Zr2PtSi2 (Immm)

The starting structure is a calculated one from the Alexandria database (agm003404221).

PBEsol: plane-wave DFT (VASP), gave the structure
HSE06: hybrid DFT (VASP), at the PBEsol geometry
PET-OMat-S: machine-learned potential, relaxed for itself

Computing times, on virtual CPUs of a shared Intel Xeon server
Method | k-points | One run
PBEsol (VASP) | 12×12×12 | 3.2 min on 1 CPU
r2SCAN (VASP) | 12×12×12 | 3.1 min on 4 CPUs
OFR2 (VASP) | 12×12×12 | 4.4 min on 1 CPU
HSE06 (VASP) | 10×10×10 | 94 min on 16 CPUs
PET-OMat-S | n/a | under 1 s on 1 CPU
One run is the wall time to compute the 5-atom cell from scratch, at fixed geometry with those k-points, plus any analysis of its bands, orbitals and charges, which differs between methods. HSE06 (VASP) takes its exact exchange from every second k-point along each axis.

HSE06 tends to make a metal's bands too wide and its moments too large, so a GGA is often nearer to measurement. The density of states is a broadened average over interpolated bands, and can be 20% or more from the value at the Fermi level itself.

The crystal is orthorhombic (Immm). Its primitive cell in POSCAR format:
Zr2PtSi2
1.0
-1.8936 2.6787 4.0981
1.8936 -2.6787 4.0981
1.8936 2.6787 -4.0981
Si Zr Pt
2 2 1
Direct
0.2806 0 0.2806
0.7194 0 0.7194
0.2953 0.2953 0
0.7047 0.7047 0
0 0.5 0.5

Property | PBEsol | HSE06 | PET-OMat-S
Formation energy (eV/atom) | −1.119 | n/a | −1.049
Volume per atom (Å³) | 16.63 | n/a | 17.12
Bulk modulus (GPa) | 178 | n/a | 151
Density of states at E_F (states/eV per atom) | 0.56 | 0.40 | n/a
Shear modulus (GPa) | 104 | n/a | 89
Debye temperature from elasticity (K) | 449 | n/a | 417
Highest phonon at Γ (cm⁻¹) | 461 | n/a | 427

It has no band gap in PBEsol, and the states at the Fermi level are mainly Zr d and Pt d. It has none in HSE06 either.

At 0 K, PBEsol finds no imaginary vibration at the zone centre.